Trigonal TiPt3S6Se2 from first principles

TiPt3S6Se2 was modelled from SnPt3S6Se2 (P3m1; itself made from PtS2 by substitution) by replacing Sn by Ti.

Method
VASP relaxed the cell in PBE+D3(BJ), with PBE PAW potentials (S, Ti_sv, Se, Pt), a 450 eV cutoff, Gaussian smearing of 0.1 eV.

Computing times, on virtual CPUs of a shared server
Method | k-points | One run
PBE+D3(BJ) (VASP) | 10×10×2 | 4 min on 4 CPUs
One run is the wall time to compute the 12-atom cell from scratch, at fixed geometry with those k-points, plus any analysis of its bands, orbitals and charges, which differs between methods.

The density of states is a broadened average over interpolated bands, and can be 20% or more from the value at the Fermi level itself. The orbitals' densities at the program's own Fermi level add up to more than the PBE+D3(BJ) density of states. Two such values in three are over 10% too low, and some by half. The formation energy's elemental references include the S8 molecule.

Structure
data_TiPt3S6Se2
_symmetry_space_group_name_H-M 'P3m1'
_symmetry_Int_Tables_number 156
_cell_length_a 3.58
_cell_length_b 3.58
_cell_length_c 19.998
_cell_angle_alpha 90
_cell_angle_beta 90
_cell_angle_gamma 120
loop_
_atom_site_label
_atom_site_fract_x
_atom_site_fract_y
_atom_site_fract_z
S1 0.6667 0.3333 0.064
S2 0.6667 0.3333 0.3128
S3 0.3333 0.6667 0.6848
S4 0.6667 0.3333 0.559
S5 0.3333 0.6667 0.9432
S6 0.6667 0.3333 0.819
Se1 0.3333 0.6667 0.183
Se2 0.3333 0.6667 0.4295
Ti1 0 0 0.7516
Pt1 0 0 0.004
Pt2 0 0 0.2515
Pt3 0 0 0.4975

Properties
Method | Formation energy (eV/atom) | Volume per atom (Å³) | Density of states within 0.4 eV of E_F (states/eV per atom)
PBE+D3(BJ) | −0.646 | 18.50 | 0.23

It has no band gap in PBE+D3(BJ), and the states at the Fermi level are mainly Ti d and S p. The tight-binding model GFN1-xTB disagrees on the density of states within 0.4 eV of E_F, giving 0.63 states/eV per atom.